Relaxed structures: BiAlO3

The amount of P in BiAlO3 was varied, by putting it in place of one Al atom in cells of 70, 40 and 20 atoms. In each cell the atoms and the lattice relaxed.

BiAlO3 (R3c), relaxed in LDA (GPAW):
{"group": "R3c", "cell": {"a": 5.323, "c": 13.15}, "sites": [["Al", "6a", 0, 0, 0.2786], ["Bi", "6a", 0, 0, 0.0062], ["O", "18b", 0.0114, 0.4602, 0.0396]]}

BiAlO3 (R3c), relaxed in vdW-DF3-opt1 (Quantum ESPRESSO):
{"group": "R3c", "cell": {"a": 5.377, "c": 13.264}, "sites": [["Al", "6a", 0, 0, 0.2213], ["Bi", "6a", 0, 0, 0.4924], ["O", "18b", 0.1245, 0.3436, 0.2942]]}

BiAlO3 (R3c), relaxed in r2SCAN+SOC (our DFT code):
{"group": "R3c", "cell": {"a": 5.383, "c": 13.419}, "sites": [["Al", "6a", 0, 0, 0.2216], ["Bi", "6a", 0, 0, 0.4999], ["O", "18b", 0.1447, 0.345, 0.2916]]}

P substituting for Al in BiAlO3 (R3c), 7.14% P, relaxed in r2SCAN (our DFT code):
{"group": "R3", "cell": {"a": 14.214, "c": 13.386}, "sites": [["Al", "3a", 0, 0, 0.2793], ["Al", "9b", 0.0443, 0.2353, 0.9439], ["Al", "9b", 0.05, 0.2392, 0.4447], ["Al", "9b", 0.1361, 0.7173, 0.2729], ["Al", "9b", 0.1426, 0.7159, 0.776], ["Bi", "3a", 0, 0, 0.0191], ["Bi", "3a", 0, 0, 0.5041], ["Bi", "9b", 0.0464, 0.2359, 0.1687], ["Bi", "9b", 0.0515, 0.2382, 0.669], ["Bi", "9b", 0.1393, 0.7137, 0.5029], ["Bi", "9b", 0.1538, 0.7261, 0.0027], ["O", "9b", 0.003, 0.5028, 0.5384], ["O", "9b", 0.0081, 0.1026, 0.8745], ["O", "9b", 0.0255, 0.1162, 0.3735], ["O", "9b", 0.0317, 0.6251, 0.8686], ["O", "9b", 0.0319, 0.6205, 0.371], ["O", "9b", 0.0705, 0.3517, 0.5398], ["O", "9b", 0.071, 0.8645, 0.0372], ["O", "9b", 0.0736, 0.8583, 0.5417], ["O", "9b", 0.0787, 0.3574, 0.0395], ["O", "9b", 0.1039, 0.0939, 0.7244], ["O", "9b", 0.1254, 0.0912, 0.2052], ["O", "9b", 0.1686, 0.8262, 0.3739], ["O", "9b", 0.1817, 0.4467, 0.7064], ["O", "9b", 0.1934, 0.4603, 0.2103], ["P", "3a", 0, 0, 0.7919]]}

P substituting for Al in BiAlO3 (R3c), 7.14% P, relaxed in PBEsol (our DFT code):
{"group": "R3", "cell": {"a": 14.164, "c": 13.24}, "sites": [["Al", "3a", 0, 0, 0.7213], ["Al", "9b", 0.048, 0.809, 0.89], ["Al", "9b", 0.0481, 0.8045, 0.3917], ["Al", "9b", 0.1428, 0.4298, 0.7217], ["Al", "9b", 0.1437, 0.4278, 0.2207], ["Bi", "3a", 0, 0, 0.4912], ["Bi", "3a", 0, 0, 0.9783], ["Bi", "9b", 0.048, 0.8069, 0.1579], ["Bi", "9b", 0.0534, 0.8159, 0.6589], ["Bi", "9b", 0.1425, 0.4282, 0.9915], ["Bi", "9b", 0.1427, 0.4319, 0.4922], ["O", "9b", 0.0104, 0.4947, 0.464], ["O", "9b", 0.0147, 0.8958, 0.7967], ["O", "9b", 0.0172, 0.3914, 0.2951], ["O", "9b", 0.0261, 0.4216, 0.7946], ["O", "9b", 0.0358, 0.9222, 0.2817], ["O", "9b", 0.057, 0.6989, 0.4639], ["O", "9b", 0.0626, 0.1991, 0.9629], ["O", "9b", 0.0717, 0.2237, 0.4588], ["O", "9b", 0.0911, 0.7222, 0.9625], ["O", "9b", 0.1125, 0.0119, 0.6286], ["O", "9b", 0.1126, 0.0364, 0.1303], ["O", "9b", 0.1546, 0.8195, 0.2934], ["O", "9b", 0.1845, 0.7444, 0.6317], ["O", "9b", 0.2003, 0.1315, 0.46], ["P", "3a", 0, 0, 0.2119]]}

P substituting for Al in BiAlO3 (R3c), 7.14% P, relaxed in vdW-DF3-opt1 (Quantum ESPRESSO):
{"group": "R3", "cell": {"a": 14.202, "c": 13.231}, "sites": [["Al", "3a", 0, 0, 0.2791], ["Al", "9b", 0.0471, 0.2369, 0.9443], ["Al", "9b", 0.0489, 0.2385, 0.4455], ["Al", "9b", 0.1396, 0.717, 0.2758], ["Al", "9b", 0.1432, 0.7158, 0.777], ["Bi", "3a", 0, 0, 0.0244], ["Bi", "3a", 0, 0, 0.51], ["Bi", "9b", 0.0476, 0.2386, 0.175], ["Bi", "9b", 0.0496, 0.2395, 0.677], ["Bi", "9b", 0.1382, 0.7135, 0.5108], ["Bi", "9b", 0.1486, 0.7191, 0.0101], ["O", "9b", 0.0009, 0.1006, 0.8687], ["O", "9b", 0.01, 0.5151, 0.5357], ["O", "9b", 0.0273, 0.629, 0.3708], ["O", "9b", 0.034, 0.6144, 0.8688], ["O", "9b", 0.0384, 0.121, 0.371], ["O", "9b", 0.0566, 0.3495, 0.5372], ["O", "9b", 0.0677, 0.87, 0.0354], ["O", "9b", 0.0781, 0.8507, 0.5401], ["O", "9b", 0.0874, 0.36, 0.0378], ["O", "9b", 0.1024, 0.0991, 0.7169], ["O", "9b", 0.1275, 0.0849, 0.2027], ["O", "9b", 0.1678, 0.3486, 0.3724], ["O", "9b", 0.1769, 0.4387, 0.7032], ["O", "9b", 0.1967, 0.0632, 0.5403], ["P", "3a", 0, 0, 0.7873]]}

P substituting for Al in BiAlO3 (R3c), 7.14% P, relaxed in r2SCAN+SOC (our DFT code):
{"group": "R3", "cell": {"a": 14.23, "c": 13.436}, "sites": [["Al", "3a", 0, 0, 0.2793], ["Al", "9b", 0.0431, 0.2317, 0.9426], ["Al", "9b", 0.0527, 0.2397, 0.4448], ["Al", "9b", 0.1349, 0.7155, 0.2735], ["Al", "9b", 0.1423, 0.7151, 0.7766], ["Bi", "3a", 0, 0, 0.0337], ["Bi", "3a", 0, 0, 0.5019], ["Bi", "9b", 0.0455, 0.2429, 0.1657], ["Bi", "9b", 0.0486, 0.2356, 0.6679], ["Bi", "9b", 0.1418, 0.7109, 0.5006], ["Bi", "9b", 0.1534, 0.7274, 0.0004], ["O", "9b", 0.0006, 0.4986, 0.5393], ["O", "9b", 0.0167, 0.1079, 0.8681], ["O", "9b", 0.024, 0.1153, 0.3749], ["O", "9b", 0.0308, 0.6294, 0.8714], ["O", "9b", 0.0333, 0.619, 0.373], ["O", "9b", 0.07, 0.3516, 0.5402], ["O", "9b", 0.0738, 0.861, 0.5425], ["O", "9b", 0.0752, 0.3585, 0.0404], ["O", "9b", 0.076, 0.8584, 0.0391], ["O", "9b", 0.1064, 0.0895, 0.7211], ["O", "9b", 0.1257, 0.0939, 0.2069], ["O", "9b", 0.1661, 0.8242, 0.3751], ["O", "9b", 0.1817, 0.4471, 0.7067], ["O", "9b", 0.1909, 0.4548, 0.2101], ["P", "3a", 0, 0, 0.7929]]}

P substituting for Al in BiAlO3 (R3c), 12.5% P, relaxed in r2SCAN (our DFT code):
{"group": "R3", "cell": {"a": 10.867, "c": 13.632}, "sites": [["Al", "3a", 0, 0, 0.7201], ["Al", "9b", 0.0031, 0.506, 0.2201], ["Al", "9b", 0.1685, 0.3449, 0.053], ["Bi", "3a", 0, 0, 0.0347], ["Bi", "3a", 0, 0, 0.4988], ["Bi", "9b", 0.014, 0.4961, 0.4938], ["Bi", "9b", 0.1575, 0.8199, 0.3311], ["O", "9b", 0.0032, 0.7353, 0.4578], ["O", "9b", 0.0071, 0.2817, 0.9496], ["O", "9b", 0.0115, 0.7605, 0.9564], ["O", "9b", 0.0154, 0.2318, 0.4542], ["O", "9b", 0.0523, 0.1882, 0.1185], ["O", "9b", 0.0632, 0.9021, 0.6275], ["O", "9b", 0.1549, 0.0963, 0.3027], ["O", "9b", 0.1716, 0.0682, 0.7912], ["P", "3a", 0, 0, 0.2499]]}

P substituting for Al in BiAlO3 (R3c), 12.5% P, relaxed in PBEsol (our DFT code):
{"group": "R3", "cell": {"a": 10.81, "c": 13.568}, "sites": [["Al", "3a", 0, 0, 0.721], ["Al", "9b", 0.0022, 0.5034, 0.2204], ["Al", "9b", 0.168, 0.3424, 0.0525], ["Bi", "3a", 0, 0, 0.0224], ["Bi", "3a", 0, 0, 0.4962], ["Bi", "9b", 0.0108, 0.5001, 0.4913], ["Bi", "9b", 0.1622, 0.8226, 0.3292], ["O", "9b", 0.0017, 0.7312, 0.461], ["O", "9b", 0.0086, 0.765, 0.9594], ["O", "9b", 0.0103, 0.2877, 0.9503], ["O", "9b", 0.0144, 0.2291, 0.4546], ["O", "9b", 0.0471, 0.1823, 0.1169], ["O", "9b", 0.0658, 0.9036, 0.6294], ["O", "9b", 0.156, 0.1027, 0.3032], ["O", "9b", 0.1719, 0.0664, 0.7932], ["P", "3a", 0, 0, 0.247]]}

P substituting for Al in BiAlO3 (R3c), 12.5% P, relaxed in vdW-DF3-opt1 (Quantum ESPRESSO):
{"group": "R3", "cell": {"a": 10.827, "c": 13.573}, "sites": [["Al", "3a", 0, 0, 0.7217], ["Al", "9b", 0.0018, 0.5027, 0.2205], ["Al", "9b", 0.1684, 0.3417, 0.0528], ["Bi", "3a", 0, 0, 0.0179], ["Bi", "3a", 0, 0, 0.4956], ["Bi", "9b", 0.0093, 0.5008, 0.4902], ["Bi", "9b", 0.1644, 0.8241, 0.3281], ["O", "9b", 0.0011, 0.7301, 0.4623], ["O", "9b", 0.0074, 0.7665, 0.9603], ["O", "9b", 0.0111, 0.2893, 0.9503], ["O", "9b", 0.0142, 0.2286, 0.4546], ["O", "9b", 0.0461, 0.1806, 0.1163], ["O", "9b", 0.0669, 0.9043, 0.63], ["O", "9b", 0.1565, 0.1049, 0.3038], ["O", "9b", 0.1719, 0.0658, 0.7938], ["P", "3a", 0, 0, 0.2468]]}

P substituting for Al in BiAlO3 (R3c), 12.5% P, relaxed in r2SCAN+SOC (our DFT code):
{"group": "R3", "cell": {"a": 10.931, "c": 13.544}, "sites": [["Al", "3a", 0, 0, 0.7196], ["Al", "9b", 0.0033, 0.5076, 0.2196], ["Al", "9b", 0.1679, 0.3461, 0.0526], ["Bi", "3a", 0, 0, 0.0511], ["Bi", "3a", 0, 0, 0.4989], ["Bi", "9b", 0.0192, 0.4959, 0.4931], ["Bi", "9b", 0.1544, 0.8181, 0.3298], ["O", "9b", 0.0029, 0.7375, 0.4563], ["O", "9b", 0.0062, 0.2785, 0.9495], ["O", "9b", 0.0136, 0.7589, 0.9558], ["O", "9b", 0.0178, 0.2323, 0.4521], ["O", "9b", 0.0548, 0.197, 0.1248], ["O", "9b", 0.0641, 0.9031, 0.6268], ["O", "9b", 0.1532, 0.0945, 0.2994], ["O", "9b", 0.1718, 0.0708, 0.7909], ["P", "3a", 0, 0, 0.25]]}

P substituting for Al in BiAlO3 (R3c), 12.5% P, relaxed in HSE06 (our DFT code):
{"group": "R3", "cell": {"a": 10.889, "c": 13.56}, "sites": [["Al", "3a", 0, 0, 0.7193], ["Al", "9b", 0.0037, 0.5076, 0.2201], ["Al", "9b", 0.1675, 0.3455, 0.0532], ["Bi", "3a", 0, 0, 0.0477], ["Bi", "3a", 0, 0, 0.4993], ["Bi", "9b", 0.019, 0.4965, 0.4942], ["Bi", "9b", 0.1546, 0.8184, 0.3311], ["O", "9b", 0.0025, 0.7365, 0.4566], ["O", "9b", 0.006, 0.28, 0.9491], ["O", "9b", 0.0133, 0.7598, 0.956], ["O", "9b", 0.0177, 0.2315, 0.4522], ["O", "9b", 0.0519, 0.1941, 0.1227], ["O", "9b", 0.063, 0.9024, 0.6266], ["O", "9b", 0.1534, 0.0953, 0.2996], ["O", "9b", 0.172, 0.0702, 0.7906], ["P", "3a", 0, 0, 0.2493]]}

P substituting for Al in BiAlO3 (R3c), 12.5% P, relaxed in r2SCAN0+SOC (our DFT code) (doubtful):
{"group": "R3", "cell": {"a": 10.872, "c": 13.48}, "sites": [["Al", "3a", 0, 0, 0.72], ["Al", "9b", 0.0029, 0.5089, 0.2201], ["Al", "9b", 0.1684, 0.346, 0.0528], ["Bi", "3a", 0, 0, 0.0531], ["Bi", "3a", 0, 0, 0.5022], ["Bi", "9b", 0.0188, 0.4931, 0.4946], ["Bi", "9b", 0.1548, 0.8196, 0.3323], ["O", "9b", 0.0038, 0.7405, 0.4554], ["O", "9b", 0.0052, 0.2759, 0.9488], ["O", "9b", 0.0152, 0.7583, 0.9548], ["O", "9b", 0.0184, 0.2363, 0.451], ["O", "9b", 0.0564, 0.1969, 0.1246], ["O", "9b", 0.0654, 0.9053, 0.6253], ["O", "9b", 0.1535, 0.0916, 0.2989], ["O", "9b", 0.1719, 0.0725, 0.7899], ["P", "3a", 0, 0, 0.2506]]}

P substituting for Al in BiAlO3 (R3c), 25% P, relaxed in r2SCAN (our DFT code):
20
Lattice="-5.3187 0 0 2.6594 -4.6062 0 2.6594 -1.5354 10.7146" pbc="T T T"
O -0.111 -4.531 0.034
O 1.32 -2.437 0.034
O -1.209 -2.244 0.034
P 0 -3.071 0.747
Bi -2.659 -1.535 3.105
O 1.047 -4.513 4.055
O -1.772 -3.256 4.055
O 0.725 -1.443 4.055
Al 2.659 -4.606 5.011
Bi 0 -3.071 5.458
O -1.23 -5.063 6.335
O 2.34 -3.14 6.335
O -1.11 -1.01 6.335
Al -2.659 -1.535 7.206
Bi 2.659 -4.606 7.988
O 0.159 -4.661 8.593
O -1.456 -2.414 8.593
O 1.297 -2.138 8.593
Al 0 -3.071 9.524
Bi -2.659 -1.535 10.215

P substituting for Al in BiAlO3 (R3c), 25% P, relaxed in PBEsol (our DFT code):
20
Lattice="-5.3211 0 0 2.6606 -4.6082 0 2.6606 -1.5361 10.5485" pbc="T T T"
O -0.127 -4.541 0.088
O 1.336 -2.448 0.088
O -1.209 -2.227 0.088
P 0 -3.072 0.808
Bi -2.661 -1.536 3.002
O 1.053 -4.506 3.933
O -1.768 -3.267 3.933
O 0.715 -1.444 3.933
Al 2.661 -4.608 4.898
Bi 0 -3.072 5.346
O -1.225 -5.052 6.219
O 2.328 -3.143 6.219
O -1.102 -1.021 6.219
Al -2.661 -1.536 7.086
Bi 2.661 -4.608 7.885
O 0.175 -4.664 8.47
O -1.466 -2.428 8.47
O 1.291 -2.125 8.47
Al 0 -3.072 9.4
Bi -2.661 -1.536 10.101

P substituting for Al in BiAlO3 (R3c), 25% P, relaxed in LDA (GPAW):
20
Lattice="-5.2813 0 0 2.6406 -4.5737 0 2.6406 -1.5246 10.3086" pbc="T T T"
O -0.119 -4.515 0.129
O 1.329 -2.419 0.129
O -1.21 -2.213 0.129
P 0 -3.049 0.858
Bi -2.641 -1.525 2.865
O 1.038 -4.472 3.8
O -1.751 -3.236 3.8
O 0.713 -1.439 3.8
Al 2.641 -4.574 4.75
Bi 0 -3.049 5.195
O -1.222 -5.016 6.062
O 2.314 -3.124 6.062
O -1.092 -1.007 6.062
Al -2.641 -1.525 6.921
Bi 2.641 -4.574 7.709
O 0.169 -4.634 8.294
O -1.457 -2.403 8.294
O 1.288 -2.11 8.294
Al 0 -3.049 9.218
Bi -2.641 -1.525 9.907

P substituting for Al in BiAlO3 (R3c), 25% P, relaxed in vdW-DF3-opt1 (Quantum ESPRESSO):
20
Lattice="-5.3437 0 0 2.6718 -4.6278 0 2.6718 -1.5426 10.3447" pbc="T T T"
O -0.132 -4.564 0.155
O 1.347 -2.46 0.155
O -1.215 -2.232 0.155
P 0 -3.085 0.886
Bi -2.672 -1.543 2.861
O 1.064 -4.512 3.788
O -1.768 -3.294 3.788
O 0.703 -1.45 3.788
Al 2.672 -4.628 4.748
Bi 0 -3.085 5.203
O -1.231 -5.075 6.075
O 2.338 -3.156 6.075
O -1.108 -1.025 6.075
Al -2.672 -1.543 6.937
Bi 2.672 -4.628 7.743
O 0.18 -4.685 8.33
O -1.476 -2.441 8.33
O 1.296 -2.129 8.33
Al 0 -3.085 9.245
Bi -2.672 -1.543 9.969

P substituting for Al in BiAlO3 (R3c), 25% P, relaxed in r2SCAN+SOC (our DFT code):
20
Lattice="-5.3199 0 0 2.6599 -4.6071 0 2.6599 -1.5357 10.7097" pbc="T T T"
O -0.101 -4.533 0.035
O 1.316 -2.428 0.035
O -1.216 -2.254 0.035
P 0 -3.071 0.745
Bi -2.66 -1.536 3.099
O 1.049 -4.509 4.05
O -1.769 -3.261 4.05
O 0.721 -1.444 4.05
Al 2.66 -4.607 5.017
Bi 0 -3.071 5.451
O -1.236 -5.075 6.33
O 2.353 -3.141 6.33
O -1.117 -0.999 6.33
Al -2.66 -1.536 7.211
Bi 2.66 -4.607 7.984
O 0.147 -4.661 8.588
O -1.451 -2.404 8.588
O 1.303 -2.149 8.588
Al 0 -3.071 9.533
Bi -2.66 -1.536 10.208

P substituting for Al in BiAlO3 (R3c), 25% P, relaxed in HSE06 (our DFT code):
20
Lattice="-5.3042 0 0 2.6521 -4.5936 0 2.6521 -1.5312 10.9628" pbc="T T T"
P 0 -3.062 0.66
Bi -2.652 -1.531 3.284
O 1.034 -4.512 4.233
O -1.773 -3.233 4.233
O 0.738 -1.442 4.233
Al 2.652 -4.594 5.19
Bi 0 -3.062 5.631
O -1.225 -5.04 6.511
O 2.325 -3.134 6.511
O -1.1 -1.013 6.511
Al -2.652 -1.531 7.385
Bi 2.652 -4.594 8.158
O 0.162 -4.649 8.764
O -1.455 -2.409 8.764
O 1.293 -2.129 8.764
Al 0 -3.062 9.706
Bi -2.652 -1.531 10.373
O 2.538 -6.046 10.915
O 3.967 -3.966 10.915
O 1.451 -3.769 10.915

P substituting for Al in BiAlO3 (R3c), 25% P, relaxed in r2SCAN0+SOC (our DFT code) (doubtful):
20
Lattice="-5.2777 0 0 2.6389 -4.5707 0 2.6389 -1.5236 10.72" pbc="T T T"
O -0.083 -4.494 0.008
O 1.295 -2.395 0.008
O -1.212 -2.252 0.008
P 0 -3.047 0.709
Bi -2.639 -1.524 3.125
O 1.025 -4.484 4.087
O -1.757 -3.216 4.087
O 0.732 -1.441 4.087
Al 2.639 -4.571 5.041
Bi 0 -3.047 5.465
O -1.235 -5.042 6.348
O 2.345 -3.119 6.348
O -1.11 -0.98 6.348
Al -2.639 -1.524 7.225
Bi 2.639 -4.571 7.973
O 0.131 -4.626 8.591
O -1.433 -2.371 8.591
O 1.302 -2.144 8.591
Al 0 -3.047 9.538
Bi -2.639 -1.524 10.182
